Crystal record: Sc3Rh4Cu (R-3m)

The starting structure is a calculated one from the Alexandria database (agm005938994).

Method
Our DFT code relaxed the cell in r2SCAN, with our DFT code's soft PAW datasets, plane waves to 500 eV, Gaussian smearing of 0.1 eV. That geometry also served for the hybrid HSE06 (our DFT code). A copy was also relaxed with PBEsol (our DFT code) and the machine-learned potential PET-OMat-S.

Computing times, on virtual CPUs of a shared AMD EPYC server
Method | k-points | One run
r2SCAN (our DFT code) | 10×10×10 | 96 s on 1 CPU
r2SCAN (VASP) | 10×10×10 | not given
PBEsol (our DFT code) | 10×10×10 | 71 s on 1 CPU
r2SCAN+SOC (our DFT code) | 10×10×10 | 2.2 min on 2 CPUs
HSE06 (our DFT code) | 10×10×10 | 51 s on 16 CPUs
HSE12 (our DFT code) | 10×10×10 | 68 s on 16 CPUs
PET-OMat-S | n/a | under 1 s on 1 CPU
One run is the wall time to compute the 8-atom cell from scratch, at fixed geometry with those k-points, plus any analysis of its bands, orbitals and charges, which differs between methods.

HSE06 tends to make a metal's bands too wide and its moments too large, so a GGA is often nearer to measurement. The density of states is a broadened average over interpolated bands, and can be 20% or more from the value at the Fermi level itself.

Structure
The crystal is trigonal (R-3m). Its primitive cell in POSCAR format:
Sc3Rh4Cu
1.0
-4.4364 0 0
-2.2182 -3.842 0
2.2182 1.2807 7.2434
Sc Cu Rh
3 1 4
Direct
0 0 0
0.2427 0.2427 0.7281
0.7573 0.7573 0.2719
0.5 0.5 0.5
0.1231 0.1231 0.3692
0.8769 0.8769 0.6308
0.3758 0.3758 0.1274
0.6242 0.6242 0.8726

Properties
Formation energy (eV/atom): r2SCAN gives −0.854, PBEsol gives −0.776, PET-OMat-S gives −0.774
Volume per atom (Å³): r2SCAN gives 15.43, PBEsol gives 15.11, PET-OMat-S gives 15.81
Bulk modulus (GPa): PBEsol gives 163, PET-OMat-S gives 139
Density of states at E_F (states/eV per atom): r2SCAN gives 0.39, HSE06 gives 0.30, PBEsol gives 0.41
Shear modulus (GPa): PBEsol gives 53, PET-OMat-S gives 47
Debye temperature from elasticity (K): PBEsol gives 340, PET-OMat-S gives 322
Highest phonon at Γ (cm⁻¹): PBEsol gives 272, PET-OMat-S gives 260

It has no band gap in r2SCAN. It has none in HSE06 or HSE12 either.

Stability
At 0 K, PBEsol finds no imaginary vibration at the zone centre.